Relaxed structures from a DFT study of H on O's site in MgAl2O4 (Fd-3m)

They can include metastable forms and reference structures, such as a clean host or a free molecule. Learned potentials proposed many of the starting structures, and made any amorphous part.

A periodic cell (Al24HMg12O47, net moment 1 μB), relaxed in HSE06:
84
Lattice="-8.0847 -4.0424 4.0424 -4.0424 4.0424 8.0847 -4.0424 8.0847 -4.0424" pbc="T T T"
Al -4.049 6.073 -2.045
O -5.956 6.178 -1.933
O -10.003 3.949 -0.098
O -4.155 6.175 -0.129
O -5.955 7.97 -0.116
Al -2.025 2.031 -0.014
Al -8.079 4.032 -0.007
Al -6.058 6.061 -0.021
O -3.925 1.91 0.112
O -6.157 4.165 0.081
O -7.987 5.937 0.131
Mg -7.076 1.028 1.016
Mg -11.083 5.176 1.039
Mg -7.098 9.073 1.013
O -3.923 0.109 1.92
O -10.237 1.914 1.884
O -2.122 1.916 1.905
O -7.899 4.106 1.895
O -6.143 5.95 1.901
Al -2.011 0.011 2.01
Al -4.025 2.019 2.023
Al -6.018 4.033 1.993
Al -8.01 6.003 2.04
O -8.225 -0.095 2.098
O -5.925 2.149 2.102
O -12.219 3.949 2.119
O -4.126 3.936 2.125
O -8.259 7.886 2.091
H -9.739 5.516 2.38
Mg -9.128 3.076 2.993
Mg -5.045 7.073 3.045
Mg -5.065 -1.003 3.051
O -8.222 -1.891 3.9
O -10.023 -0.095 3.897
O -4.15 2.136 3.931
O -5.935 3.947 3.916
O -8.182 6.163 3.94
O -10.03 7.887 3.862
Al -8.118 0.039 4.004
Al -6.08 2.06 4.008
Al -12.129 4.032 4.043
Al -4.025 4.042 4.038
Al -8.106 8.071 4.015
O -6.214 0.193 4.065
O -7.999 1.968 4.122
O -11.991 5.937 4.134
Al -10.081 6.003 4.111
O -6.202 8.197 4.12
O -8.004 9.978 4.117
O -10.226 4.107 4.221
Mg -11.105 1.028 5.045
Mg -11.108 9.073 5.024
Mg -7.064 5.03 5.057
O -8.057 0.194 5.908
O -6.188 1.927 5.934
O -3.932 4.16 5.946
O -8.001 8.197 5.919
Al -6.14 0.035 5.983
Al -8.114 2.06 6.041
O -12.04 4.165 5.964
O -10.22 5.95 5.978
Al -6.086 8.085 6.035
Al -10.128 4.033 6.103
Al -12.142 6.061 6.063
O -10.02 2.149 6.196
O -8.206 3.947 6.186
O -14.054 6.178 6.165
O -5.968 6.179 6.153
O -12.237 7.971 6.167
Mg -9.07 -1.003 7.056
Mg -5.061 3.051 7.06
Mg -9.077 7.073 7.076
O -8.19 2.136 7.972
O -9.996 3.937 7.996
O -12.25 6.175 7.966
Al -10.098 2.019 8.096
Al -8.083 4.043 8.096
Al -14.167 6.073 8.072
O -10.202 0.109 8.198
O -12.009 1.91 8.196
O -6.176 4.16 8.189
O -10.217 1.916 10
Al -10.112 0.011 10.111
Al -12.135 2.031 10.097

A periodic cell (Al24HMg12O47, charge +1), relaxed in DD-RSH-CAM:
84
Lattice="-8.0847 -4.0424 4.0424 -4.0424 4.0424 8.0847 -4.0424 8.0847 -4.0424" pbc="T T T"
Al -4.045 6.052 -2.027
O -5.949 6.168 -1.914
O -9.993 3.921 -0.115
O -4.145 6.173 -0.124
O -5.941 7.964 -0.113
Al -2.026 2.026 0.001
Al -8.087 4.04 0.004
Al -6.041 6.06 -0.018
O -3.924 1.906 0.123
O -6.18 4.162 0.121
O -7.971 5.956 0.137
Mg -11.18 4.993 0.945
Mg -7.07 1.008 1.013
Mg -7.079 9.089 0.999
O -3.924 0.113 1.913
O -10.23 1.895 1.894
O -2.126 1.906 1.912
O -7.973 4.18 1.914
O -6.137 5.956 1.907
Al -2.025 0.001 2.021
Al -4.031 2.018 2.026
Al -6.037 4.032 2.017
Al -7.958 6.057 2.012
O -8.199 -0.113 2.132
O -5.949 2.138 2.133
O -12.239 3.921 2.131
O -4.147 3.923 2.135
H -10.054 6.115 2.071
O -8.25 7.921 2.107
Mg -5.05 -1.006 3.036
Mg -9.1 3.029 3.025
Mg -5.018 7.08 3.04
O -8.199 -1.902 3.925
O -9.992 -0.113 3.925
O -4.163 2.137 3.933
O -5.948 3.942 3.917
O -8.25 6.156 3.875
O -10.017 7.922 3.874
Al -8.088 0.002 4.037
Al -6.067 2.046 4.023
Al -12.121 4.04 4.037
Al -4.033 4.046 4.043
Al -8.089 8.08 4.036
O -6.197 8.179 4.137
O -7.987 9.975 4.138
O -6.173 0.116 4.177
O -7.969 1.91 4.155
O -10.211 4.18 4.152
O -11.988 5.955 4.154
Al -10.112 6.057 4.167
Mg -7.078 5.052 5.047
Mg -11.126 9.089 5.046
Mg -11.112 1.008 5.055
O -6.179 1.948 5.946
O -12.003 4.162 5.945
O -7.988 8.179 5.927
O -7.947 0.116 5.952
O -3.921 4.163 5.951
O -10.217 5.956 5.987
Al -6.072 0.129 6.052
Al -8.101 2.046 6.058
Al -10.107 4.032 6.087
Al -12.142 6.06 6.084
Al -6.064 8.075 6.06
O -9.991 2.138 6.176
O -8.207 3.942 6.176
O -14.038 6.168 6.175
O -5.953 6.177 6.171
O -12.237 7.964 6.184
Mg -9.089 -1.006 7.075
Mg -5.051 3.061 7.074
Mg -9.084 7.08 7.107
O -8.191 2.137 7.961
O -9.989 3.923 7.978
O -12.249 6.173 7.98
Al -10.098 2.018 8.093
Al -8.082 4.046 8.091
Al -14.152 6.052 8.079
O -10.211 0.113 8.2
O -12.001 1.907 8.201
O -6.173 4.163 8.204
O -10.212 1.906 9.998
Al -10.103 0.001 10.099
Al -12.124 2.026 10.099

A periodic cell (Al24HMg12O47, charge -1), relaxed in DD-RSH-CAM:
84
Lattice="-8.0847 -4.0424 4.0424 -4.0424 4.0424 8.0847 -4.0424 8.0847 -4.0424" pbc="T T T"
Al -4.054 6.061 -2.02
Al -6.063 8.071 -2.002
O -5.95 6.159 -1.913
O -9.98 3.916 -0.088
O -4.17 6.157 -0.106
O -5.961 7.944 -0.097
Al -2.006 2.022 0.023
Al -8.061 4.014 0.006
Al -6.062 6.037 0.002
O -3.915 1.899 0.136
O -6.139 4.137 0.097
O -7.918 5.894 0.119
H -10.018 6.653 0.885
Mg -7.079 9.084 1.016
Mg -7.058 1.019 1.053
Mg -10.998 5.15 1.143
O -10.238 1.901 1.909
O -2.128 1.904 1.929
O -7.894 4.09 1.897
O -6.162 5.929 1.916
O -3.933 0.101 1.951
Al -4.029 2.019 2.043
Al -6.016 4.051 1.998
O -8.229 -0.109 2.121
O -5.914 2.193 2.103
O -12.252 3.913 2.147
Al -8.103 5.978 2.059
O -8.237 7.905 2.098
O -4.117 3.946 2.153
Mg -9.155 3.111 3.012
Mg -5.069 7.045 3.074
Mg -5.111 -1.026 3.164
O -8.216 -1.899 3.94
O -10.001 -0.102 3.93
O -4.142 2.161 3.941
O -5.929 3.961 3.934
O -10.005 7.923 3.859
Al -8.093 0.047 4.008
O -6.24 0.352 3.972
Al -6.094 2.116 4.014
Al -10.099 5.951 3.987
O -8.131 6.18 3.982
Al -8.107 8.055 4.04
Al -12.14 4.013 4.074
Al -4.015 4.046 4.059
O -8.041 1.99 4.174
O -12.062 5.901 4.209
O -6.196 8.195 4.159
O -7.989 9.964 4.151
O -10.266 4.034 4.291
Mg -11.1 9.053 5.047
Mg -11.098 1.033 5.063
Mg -7.064 5.031 5.096
Al -6.062 0.011 5.945
O -7.948 0.109 5.911
O -6.182 1.931 5.937
O -12.045 4.132 6.01
O -3.924 4.152 5.969
O -10.225 5.919 5.956
O -7.986 8.191 5.952
Al -8.088 2.039 6.069
Al -10.126 4.017 6.124
Al -12.132 6.033 6.085
Al -14.143 8.078 6.102
Al -6.082 8.079 6.064
O -9.988 2.107 6.245
O -8.2 3.93 6.227
O -14.054 6.166 6.204
O -5.954 6.171 6.198
O -12.233 7.942 6.187
Mg -9.062 -1.021 7.086
Mg -5.052 3.037 7.096
Mg -9.084 7.038 7.07
O -8.183 2.119 7.992
O -9.985 3.917 8.019
O -12.237 6.156 7.985
Al -10.09 2.007 8.13
Al -8.079 4.03 8.13
Al -14.156 6.061 8.099
O -10.195 0.103 8.229
O -12.002 1.898 8.232
O -6.181 4.149 8.223
O -10.216 1.899 10.022
Al -12.124 2.015 10.143

A periodic cell (Al24HMg12O47, net moment 1 μB), relaxed in DD-RSH-CAM:
84
Lattice="-8.0847 -4.0424 4.0424 -4.0424 4.0424 8.0847 -4.0424 8.0847 -4.0424" pbc="T T T"
Al -4.05 6.07 -2.043
O -5.952 6.179 -1.929
O -9.997 3.939 -0.109
O -4.157 6.179 -0.13
O -5.95 7.964 -0.119
Al -2.026 2.032 -0.016
Al -8.078 4.033 -0.006
Al -6.054 6.059 -0.021
O -3.921 1.907 0.115
O -6.159 4.167 0.085
O -7.977 5.934 0.132
Mg -7.075 1.027 1.016
Mg -11.107 5.148 1.015
Mg -7.095 9.075 1.008
O -3.921 0.113 1.915
O -10.241 1.912 1.88
O -2.127 1.911 1.9
O -7.892 4.112 1.892
O -6.143 5.946 1.899
Al -2.014 0.008 2.011
Al -4.026 2.02 2.022
Al -6.018 4.031 1.993
Al -7.998 6.004 2.037
O -8.226 -0.097 2.103
O -5.922 2.153 2.104
O -12.23 3.939 2.125
O -4.13 3.933 2.128
O -8.261 7.885 2.097
H -9.744 5.515 2.375
Mg -9.126 3.079 2.995
Mg -5.043 7.073 3.045
Mg -5.068 -1.003 3.054
O -8.231 -1.888 3.89
O -10.018 -0.097 3.895
O -4.153 2.141 3.926
O -5.932 3.944 3.912
O -8.185 6.166 3.937
O -10.024 7.885 3.861
Al -8.116 0.038 4.006
Al -6.081 2.063 4.005
Al -12.128 4.033 4.044
Al -4.026 4.043 4.038
Al -8.103 8.07 4.018
O -6.216 0.205 4.07
O -7.996 1.966 4.125
O -11.99 5.934 4.144
Al -10.084 6.004 4.124
O -6.203 8.199 4.126
O -8 9.974 4.121
O -10.229 4.113 4.229
Mg -11.105 1.027 5.047
Mg -11.113 9.075 5.026
Mg -7.064 5.032 5.057
O -8.052 0.206 5.906
O -6.192 1.929 5.929
O -3.928 4.163 5.941
O -7.995 8.199 5.918
Al -6.139 0.051 5.983
Al -8.117 2.064 6.041
O -12.036 4.167 5.963
O -10.223 5.946 5.978
Al -6.084 8.086 6.038
Al -10.128 4.032 6.103
Al -12.142 6.059 6.068
O -10.018 2.154 6.2
O -8.209 3.944 6.189
O -14.05 6.179 6.169
O -5.967 6.183 6.155
O -12.24 7.965 6.171
Mg -9.068 -1.003 7.053
Mg -5.06 3.052 7.061
Mg -9.076 7.073 7.078
O -8.195 2.141 7.969
O -9.993 3.933 7.991
O -12.252 6.179 7.964
Al -10.099 2.02 8.095
Al -8.084 4.043 8.096
Al -14.165 6.07 8.072
O -10.206 0.113 8.2
O -12.006 1.907 8.2
O -6.18 4.163 8.193
O -10.221 1.911 9.995
Al -10.11 0.008 10.107
Al -12.137 2.032 10.095
